Relaxed structures: Co4NiAl5

In Co4NiAl5, every Co atom was replaced by Ti, Cu or Rh. Each began in the structure of Co4NiAl5, and the atoms and the lattice relaxed within its symmetry.

Co4NiAl5 (P4/mmm), relaxed in r2SCAN+rVV10 (our DFT code):
{"group": "P4/mmm", "cell": {"a": 2.815, "c": 14.25}, "sites": [["Al", "1d", 0.5, 0.5, 0.5], ["Al", "2h", 0.5, 0.5, 0.102], ["Al", "2h", 0.5, 0.5, 0.3012], ["Co", "2g", 0, 0, 0.2018], ["Co", "2g", 0, 0, 0.4009], ["Ni", "1a", 0, 0, 0]]}

Co4NiAl5 (P4/mmm), relaxed in HSE06 (our DFT code):
{"group": "P4/mmm", "cell": {"a": 2.786, "c": 14.493}, "sites": [["Al", "1d", 0.5, 0.5, 0.5], ["Al", "2h", 0.5, 0.5, 0.1049], ["Al", "2h", 0.5, 0.5, 0.3035], ["Co", "2g", 0, 0, 0.2063], ["Co", "2g", 0, 0, 0.4028], ["Ni", "1a", 0, 0, 0]]}

Co4NiAl5 (P4/mmm), relaxed in vdW-DF-C09 (SIESTA):
{"group": "P4/mmm", "cell": {"a": 2.824, "c": 14.479}, "sites": [["Al", "1d", 0.5, 0.5, 0.5], ["Al", "2h", 0.5, 0.5, 0.1026], ["Al", "2h", 0.5, 0.5, 0.3016], ["Co", "2g", 0, 0, 0.2025], ["Co", "2g", 0, 0, 0.4011], ["Ni", "1a", 0, 0, 0]]}

Ti4NiAl5 (P4/mmm), relaxed in PBEsol (our DFT code):
{"group": "P4/mmm", "cell": {"a": 2.806, "c": 18.992}, "sites": [["Al", "1d", 0.5, 0.5, 0.5], ["Al", "2h", 0.5, 0.5, 0.0774], ["Al", "2h", 0.5, 0.5, 0.2879], ["Ni", "1a", 0, 0, 0], ["Ti", "2g", 0, 0, 0.1821], ["Ti", "2g", 0, 0, 0.3939]]}

Ti4NiAl5 (P4/mmm), relaxed in r2SCAN+rVV10 (our DFT code):
{"group": "P4/mmm", "cell": {"a": 2.816, "c": 19.03}, "sites": [["Al", "1d", 0.5, 0.5, 0.5], ["Al", "2h", 0.5, 0.5, 0.0766], ["Al", "2h", 0.5, 0.5, 0.2874], ["Ni", "1a", 0, 0, 0], ["Ti", "2g", 0, 0, 0.1811], ["Ti", "2g", 0, 0, 0.3938]]}

Ti4NiAl5 (P4/mmm), relaxed in HSE06 (our DFT code):
{"group": "P4/mmm", "cell": {"a": 2.817, "c": 19.094}, "sites": [["Al", "1d", 0.5, 0.5, 0.5], ["Al", "2h", 0.5, 0.5, 0.0769], ["Al", "2h", 0.5, 0.5, 0.2873], ["Ni", "1a", 0, 0, 0], ["Ti", "2g", 0, 0, 0.1802], ["Ti", "2g", 0, 0, 0.3938]]}

Ti4NiAl5 (P4/mmm), relaxed in vdW-DF-C09 (SIESTA):
{"group": "P4/mmm", "cell": {"a": 2.813, "c": 19.159}, "sites": [["Al", "1d", 0.5, 0.5, 0.5], ["Al", "2h", 0.5, 0.5, 0.0776], ["Al", "2h", 0.5, 0.5, 0.2878], ["Ni", "1a", 0, 0, 0], ["Ti", "2g", 0, 0, 0.182], ["Ti", "2g", 0, 0, 0.3938]]}

Cu4NiAl5 (P4/mmm), relaxed in r2SCAN+rVV10 (our DFT code):
{"group": "P4/mmm", "cell": {"a": 2.938, "c": 14.535}, "sites": [["Al", "1d", 0.5, 0.5, 0.5], ["Al", "2h", 0.5, 0.5, 0.0939], ["Al", "2h", 0.5, 0.5, 0.2973], ["Cu", "2g", 0, 0, 0.1972], ["Cu", "2g", 0, 0, 0.3992], ["Ni", "1a", 0, 0, 0]]}

Cu4NiAl5 (P4/mmm), relaxed in HSE06 (our DFT code):
{"group": "P4/mmm", "cell": {"a": 2.95, "c": 14.812}, "sites": [["Al", "1d", 0.5, 0.5, 0.5], ["Al", "2h", 0.5, 0.5, 0.0915], ["Al", "2h", 0.5, 0.5, 0.2954], ["Cu", "2g", 0, 0, 0.1954], ["Cu", "2g", 0, 0, 0.3983], ["Ni", "1a", 0, 0, 0]]}

Cu4NiAl5 (P4/mmm), relaxed in vdW-DF-C09 (SIESTA):
{"group": "P4/mmm", "cell": {"a": 2.974, "c": 14.503}, "sites": [["Al", "1d", 0.5, 0.5, 0.5], ["Al", "2h", 0.5, 0.5, 0.0943], ["Al", "2h", 0.5, 0.5, 0.2975], ["Cu", "2g", 0, 0, 0.1975], ["Cu", "2g", 0, 0, 0.3991], ["Ni", "1a", 0, 0, 0]]}

Rh4NiAl5 (P4/mmm), relaxed in PBEsol (our DFT code):
{"group": "P4/mmm", "cell": {"a": 2.963, "c": 14.649}, "sites": [["Al", "1d", 0.5, 0.5, 0.5], ["Al", "2h", 0.5, 0.5, 0.0927], ["Al", "2h", 0.5, 0.5, 0.2959], ["Ni", "1a", 0, 0, 0], ["Rh", "2g", 0, 0, 0.1944], ["Rh", "2g", 0, 0, 0.3982]]}

Rh4NiAl5 (P4/mmm), relaxed in r2SCAN+rVV10 (our DFT code):
{"group": "P4/mmm", "cell": {"a": 2.963, "c": 14.634}, "sites": [["Al", "1d", 0.5, 0.5, 0.5], ["Al", "2h", 0.5, 0.5, 0.0926], ["Al", "2h", 0.5, 0.5, 0.2958], ["Ni", "1a", 0, 0, 0], ["Rh", "2g", 0, 0, 0.1943], ["Rh", "2g", 0, 0, 0.3982]]}

Rh4NiAl5 (P4/mmm), relaxed in HSE06 (our DFT code):
{"group": "P4/mmm", "cell": {"a": 2.969, "c": 14.559}, "sites": [["Al", "1d", 0.5, 0.5, 0.5], ["Al", "2h", 0.5, 0.5, 0.0927], ["Al", "2h", 0.5, 0.5, 0.2959], ["Ni", "1a", 0, 0, 0], ["Rh", "2g", 0, 0, 0.1943], ["Rh", "2g", 0, 0, 0.3981]]}

Rh4NiAl5 (P4/mmm), relaxed in vdW-DF-C09 (SIESTA):
{"group": "P4/mmm", "cell": {"a": 2.978, "c": 14.749}, "sites": [["Al", "1d", 0.5, 0.5, 0.5], ["Al", "2h", 0.5, 0.5, 0.0926], ["Al", "2h", 0.5, 0.5, 0.296], ["Ni", "1a", 0, 0, 0], ["Rh", "2g", 0, 0, 0.1946], ["Rh", "2g", 0, 0, 0.3983]]}

Rh4NiAl5 (P4/mmm), held on the lattice of Co4NiAl5, relaxed in r2SCAN (our DFT code):
{"group": "P4/mmm", "cell": {"a": 2.816, "c": 14.328}, "sites": [["Al", "1d", 0.5, 0.5, 0.5], ["Al", "2h", 0.5, 0.5, 0.0915], ["Al", "2h", 0.5, 0.5, 0.2955], ["Ni", "1a", 0, 0, 0], ["Rh", "2g", 0, 0, 0.1943], ["Rh", "2g", 0, 0, 0.3981]]}

Rh4NiAl5 (P4/mmm), held on the lattice of Co4NiAl5, relaxed in PBEsol (our DFT code):
{"group": "P4/mmm", "cell": {"a": 2.809, "c": 14.391}, "sites": [["Al", "1d", 0.5, 0.5, 0.5], ["Al", "2h", 0.5, 0.5, 0.0918], ["Al", "2h", 0.5, 0.5, 0.2958], ["Ni", "1a", 0, 0, 0], ["Rh", "2g", 0, 0, 0.1947], ["Rh", "2g", 0, 0, 0.3983]]}

Rh4NiAl5 (P4/mmm), held on the lattice of Co4NiAl5, relaxed in r2SCAN+rVV10 (our DFT code):
{"group": "P4/mmm", "cell": {"a": 2.816, "c": 14.244}, "sites": [["Al", "1d", 0.5, 0.5, 0.5], ["Al", "2h", 0.5, 0.5, 0.0914], ["Al", "2h", 0.5, 0.5, 0.2955], ["Ni", "1a", 0, 0, 0], ["Rh", "2g", 0, 0, 0.1942], ["Rh", "2g", 0, 0, 0.3981]]}

Rh4NiAl5 (P4/mmm), held on the lattice of Co4NiAl5, relaxed in HSE06 (our DFT code):
{"group": "P4/mmm", "cell": {"a": 2.787, "c": 14.491}, "sites": [["Al", "1d", 0.5, 0.5, 0.5], ["Al", "2h", 0.5, 0.5, 0.0924], ["Al", "2h", 0.5, 0.5, 0.2965], ["Ni", "1a", 0, 0, 0], ["Rh", "2g", 0, 0, 0.1965], ["Rh", "2g", 0, 0, 0.3991]]}

Rh4NiAl5 (P4/mmm), held on the lattice of Co4NiAl5, relaxed in vdW-DF-C09 (SIESTA):
{"group": "P4/mmm", "cell": {"a": 2.823, "c": 14.482}, "sites": [["Al", "1d", 0.5, 0.5, 0.5], ["Al", "2h", 0.5, 0.5, 0.0918], ["Al", "2h", 0.5, 0.5, 0.2958], ["Ni", "1a", 0, 0, 0], ["Rh", "2g", 0, 0, 0.1946], ["Rh", "2g", 0, 0, 0.3983]]}
